ZrFeRu4 (F-43m)

ZrFeRu4 was built from HfFeCo4 (F-43m) by replacing Hf by Zr, then replacing Co by Ru.

Structure relaxed by PBEsol in a DFT program. Relaxed separately: the hybrid HSE12s and the machine-learned potential MACE-MPA-0.

Computing times, on virtual CPUs of a shared AMD EPYC server
Method | k-points | One run
PBEsol | 10×10×10 | 90 s on 1 CPU
r2SCAN | 10×10×10 | 65 s on 1 CPU
HSE12s | 8×8×8 | 2.1 min on 12 CPUs
MACE-MPA-0 | n/a | under 1 s on 1 CPU
PBEsol+DMFT (w2dynamics) | 14×14×14 | not given
One run is the wall time to compute the 6-atom cell from scratch, at fixed geometry with those k-points, plus any analysis of its bands, orbitals and charges, which differs between methods. DMFT's k-points and times are for primitive cells, which can have fewer atoms, and one run covers its bands and all the iterations of its loop.

A machine-learned potential finds that this structure, once disturbed, distorts and gains at least 82 meV per atom. HSE12s tends to make a metal's bands too wide and its moments too large, so a GGA is often nearer to measurement. HSE12s is a refit of the screened hybrid HSE06, with more exact exchange of half the range. The density of states is a broadened average over interpolated bands, and can be 20% or more from the value at the Fermi level itself. Bulk ZrFeRu4 was computed with parallel spins. At its relaxed geometry under PBEsol, the lower of two antiparallel starts ends about 25 meV per magnetic atom higher, and no other order was tried.

Property | Method and value
Formation energy (eV/atom) | PBEsol gives 0.138, MACE-MPA-0 gives 0.103
Spin moment per atom (μB) | PBEsol gives 0.71, HSE12s gives 1.47
Volume per atom (Å³) | PBEsol gives 15.19, MACE-MPA-0 gives 15.70
Bulk modulus (GPa) | PBEsol gives 236
Density of states at E_F (states/eV per atom) | PBEsol gives 1.22, HSE12s gives 0.64
Shear modulus (GPa) | PBEsol gives 63

It has no band gap in PBEsol, and the states at the Fermi level are mainly Ru d. It has none in HSE12s either. Dynamical mean-field theory (PBEsol+DMFT in w2dynamics; U = 6.6 eV and J = 0.82 eV on Fe d; U = 4.7 eV and J = 0.62 eV on Ru d) describes the paramagnet at 600 K. Such results depend on U and J. The paramagnet is a bad metal, in which d electrons of Fe scatter too strongly to form quasiparticles, so it has no mass enhancement. It has unscreened d moments of up to 2.8 μB.

At 0 K, PBEsol finds no imaginary vibration at the zone centre, though MACE-MPA-0 finds it unstable, with imaginary vibration at the zone centre (down to 48i cm⁻¹). In PBEsol it is unstable against its elements.

data_ZrFeRu4
_symmetry_space_group_name_H-M 'F-43m'
_symmetry_Int_Tables_number 216
_cell_length_a 7.144
_cell_length_b 7.144
_cell_length_c 7.144
_cell_angle_alpha 90
_cell_angle_beta 90
_cell_angle_gamma 90
loop_
_atom_site_label
_atom_site_fract_x
_atom_site_fract_y
_atom_site_fract_z
Fe1 0.25 0.25 0.25
Ru1 0.1245 0.1245 0.6245
Zr1 0 0 0